Relaxed structures: LiCrSe2

In LiCrSe2, every Cr atom was replaced by Ti, Fe or Co. Each began in the structure of LiCrSe2, and the atoms and the lattice relaxed within its symmetry.

LiCrSe2 (R-3m), spin-polarized, relaxed in PBEsol (VASP):
{"group": "R-3m", "cell": {"a": 3.655, "c": 18.517}, "sites": [["Cr", "3b", 0, 0, 0.5], ["Li", "3a", 0, 0, 0], ["Se", "6c", 0, 0, 0.2411]]}

LiCrSe2 (R-3m), spin-polarized, relaxed in WC (GPAW):
{"group": "R-3m", "cell": {"a": 3.662, "c": 18.611}, "sites": [["Cr", "3b", 0, 0, 0.5], ["Li", "3a", 0, 0, 0], ["Se", "6c", 0, 0, 0.2408]]}

LiCrSe2 (R-3m), spin-polarized, relaxed in OFR2 (VASP):
{"group": "R-3m", "cell": {"a": 3.659, "c": 18.525}, "sites": [["Cr", "3b", 0, 0, 0.5], ["Li", "3a", 0, 0, 0], ["Se", "6c", 0, 0, 0.2417]]}

LiCrSe2 (R-3m), spin-polarized, relaxed in HSE03 (VASP):
{"group": "R-3m", "cell": {"a": 3.691, "c": 18.805}, "sites": [["Cr", "3b", 0, 0, 0.5], ["Li", "3a", 0, 0, 0], ["Se", "6c", 0, 0, 0.2413]]}

LiTiSe2 (R-3m), spin-polarized, relaxed in r2SCAN (VASP):
{"group": "R-3m", "cell": {"a": 3.694, "c": 19.173}, "sites": [["Li", "3a", 0, 0, 0], ["Se", "6c", 0, 0, 0.2458], ["Ti", "3b", 0, 0, 0.5]]}

LiTiSe2 (R-3m), spin-polarized, relaxed in PBEsol (VASP):
{"group": "R-3m", "cell": {"a": 3.577, "c": 19.322}, "sites": [["Li", "3a", 0, 0, 0], ["Se", "6c", 0, 0, 0.2465], ["Ti", "3b", 0, 0, 0.5]]}

LiFeSe2 (R-3m), spin-polarized, relaxed in r2SCAN (VASP) (doubtful):
{"group": "R-3m", "cell": {"a": 3.663, "c": 19.266}, "sites": [["Fe", "3b", 0, 0, 0.5], ["Li", "3a", 0, 0, 0], ["Se", "6c", 0, 0, 0.2437]]}

LiCoSe2 (R-3m), relaxed in r2SCAN (VASP):
{"group": "R-3m", "cell": {"a": 3.561, "c": 18.367}, "sites": [["Co", "3b", 0, 0, 0.5], ["Li", "3a", 0, 0, 0], ["Se", "6c", 0, 0, 0.2351]]}

LiCoSe2 (R-3m), relaxed in WC (GPAW):
{"group": "R-3m", "cell": {"a": 3.556, "c": 18.144}, "sites": [["Co", "3b", 0, 0, 0.5], ["Li", "3a", 0, 0, 0], ["Se", "6c", 0, 0, 0.2336]]}

LiCoSe2 (R-3m), relaxed in OFR2 (VASP):
{"group": "R-3m", "cell": {"a": 3.543, "c": 18.109}, "sites": [["Co", "3b", 0, 0, 0.5], ["Li", "3a", 0, 0, 0], ["Se", "6c", 0, 0, 0.2351]]}

LiCoSe2 (R-3m), relaxed in HSE03 (VASP):
{"group": "R-3m", "cell": {"a": 3.54, "c": 18.572}, "sites": [["Co", "3b", 0, 0, 0.5], ["Li", "3a", 0, 0, 0], ["Se", "6c", 0, 0, 0.2349]]}

LiTiSe2 (R-3m), held on the lattice of LiCrSe2, spin-polarized, relaxed in r2SCAN (VASP):
{"group": "R-3m", "cell": {"a": 3.695, "c": 18.742}, "sites": [["Li", "3a", 0, 0, 0], ["Se", "6c", 0, 0, 0.2468], ["Ti", "3b", 0, 0, 0.5]]}

LiTiSe2 (R-3m), held on the lattice of LiCrSe2, spin-polarized, relaxed in PBEsol (VASP):
{"group": "R-3m", "cell": {"a": 3.655, "c": 18.515}, "sites": [["Li", "3a", 0, 0, 0], ["Se", "6c", 0, 0, 0.2476], ["Ti", "3b", 0, 0, 0.5]]}
